Relaxed structures: CuCoPtNi

Biaxial strain was applied to CuCoPtNi in the (100) plane. Positive strain is tensile. Indices refer to the conventional cell of the ordered crystal (Pmmm). On the tetragonal axes of the simpler crystal in which Cu and Co aren't told apart, (100) is of the type {001}. The atoms and the rest of the lattice relaxed, so that the only stress is the imposed one.

CuCoPtNi (Pmmm), -1.5% biaxial strain in the (100) plane, spin-polarized, relaxed in LDA:
{"group": "Pmmm", "cell": {"a": 3.538, "b": 3.56, "c": 3.627}, "sites": [["Co", "1f", 0.5, 0.5, 0], ["Cu", "1a", 0, 0, 0], ["Ni", "1d", 0.5, 0, 0.5], ["Pt", "1g", 0, 0.5, 0.5]]}

CuCoPtNi (Pmmm), -0.75% biaxial strain in the (100) plane, spin-polarized, relaxed in LDA:
{"group": "Pmmm", "cell": {"a": 3.565, "b": 3.587, "c": 3.595}, "sites": [["Co", "1f", 0.5, 0.5, 0], ["Cu", "1a", 0, 0, 0], ["Ni", "1d", 0.5, 0, 0.5], ["Pt", "1g", 0, 0.5, 0.5]]}

CuCoPtNi (Pmmm), +0.75% biaxial strain in the (100) plane, spin-polarized, relaxed in LDA:
{"group": "Pmmm", "cell": {"a": 3.529, "b": 3.619, "c": 3.642}, "sites": [["Co", "1g", 0, 0.5, 0.5], ["Cu", "1a", 0, 0, 0], ["Ni", "1f", 0.5, 0.5, 0], ["Pt", "1d", 0.5, 0, 0.5]]}

CuCoPtNi (Pmmm), +1.5% biaxial strain in the (100) plane, spin-polarized, relaxed in LDA:
{"group": "Pmmm", "cell": {"a": 3.496, "b": 3.646, "c": 3.669}, "sites": [["Co", "1g", 0, 0.5, 0.5], ["Cu", "1a", 0, 0, 0], ["Ni", "1f", 0.5, 0.5, 0], ["Pt", "1d", 0.5, 0, 0.5]]}

CuCoPtNi (Pmmm), +1.5% biaxial strain in the (100) plane, other dimensions held, spin-polarized, relaxed in LDA:
{"group": "Pmmm", "cell": {"a": 3.562, "b": 3.646, "c": 3.669}, "sites": [["Co", "1g", 0, 0.5, 0.5], ["Cu", "1a", 0, 0, 0], ["Ni", "1f", 0.5, 0.5, 0], ["Pt", "1d", 0.5, 0, 0.5]]}
